Relaxed structures: Sb2Se3

One point defect at a time was put into Sb2Se3: Se vacancy (6-fold site); Sb-on-Se antisite (6-fold site); Sb vacancy. The perfect cell has 35 atoms. Its lattice was held, and the atoms relaxed.

A neutral Se vacancy (6-fold site) in Sb2Se3 (R-3m), 35-atom cell, spin-polarized, relaxed in PBE+D3(BJ) (VASP):
{"group": "R-3", "cell": {"a": 10.646, "c": 28.049}, "sites": [["Sb", "6c", 0, 0, 0.3978], ["Sb", "18f", 0.0437, 0.2218, 0.0655], ["Sb", "18f", 0.0519, 0.2391, 0.268], ["Se", "6c", 0, 0, 0.2124], ["Se", "18f", 0.0375, 0.2373, 0.4527], ["Se", "18f", 0.0471, 0.2385, 0.8775], ["Se", "18f", 0.0488, 0.2403, 0.6672]]}

A neutral Sb-on-Se antisite (6-fold site) in Sb2Se3 (R-3m), 35-atom cell, relaxed in PBE+D3(BJ) (VASP):
{"group": "R-3", "cell": {"a": 10.646, "c": 28.049}, "sites": [["Sb", "3a", 0, 0, 0], ["Sb", "6c", 0, 0, 0.4025], ["Sb", "18f", 0.0464, 0.2382, 0.2674], ["Sb", "18f", 0.0485, 0.2399, 0.0669], ["Se", "6c", 0, 0, 0.2117], ["Se", "18f", 0.0472, 0.2389, 0.6663], ["Se", "18f", 0.0482, 0.2376, 0.8781], ["Se", "18f", 0.0598, 0.2402, 0.4571]]}

A neutral Sb vacancy in Sb2Se3 (R-3m), 35-atom cell, relaxed in PBE+D3(BJ) (VASP):
{"group": "R3", "cell": {"a": 10.646, "c": 28.049}, "sites": [["Sb", "3a", 0, 0, 0.8844], ["Sb", "9b", 0.0458, 0.2385, 0.5526], ["Sb", "9b", 0.0481, 0.245, 0.3534], ["Sb", "9b", 0.1339, 0.7037, 0.8891], ["Sb", "9b", 0.145, 0.725, 0.6862], ["Se", "3a", 0, 0, 0.0721], ["Se", "3a", 0, 0, 0.2829], ["Se", "3a", 0, 0, 0.4968], ["Se", "9b", 0.045, 0.2357, 0.952], ["Se", "9b", 0.0452, 0.2403, 0.7387], ["Se", "9b", 0.0511, 0.2396, 0.1648], ["Se", "9b", 0.1373, 0.7081, 0.0744], ["Se", "9b", 0.1445, 0.7157, 0.4964], ["Se", "9b", 0.1464, 0.7165, 0.2851]]}
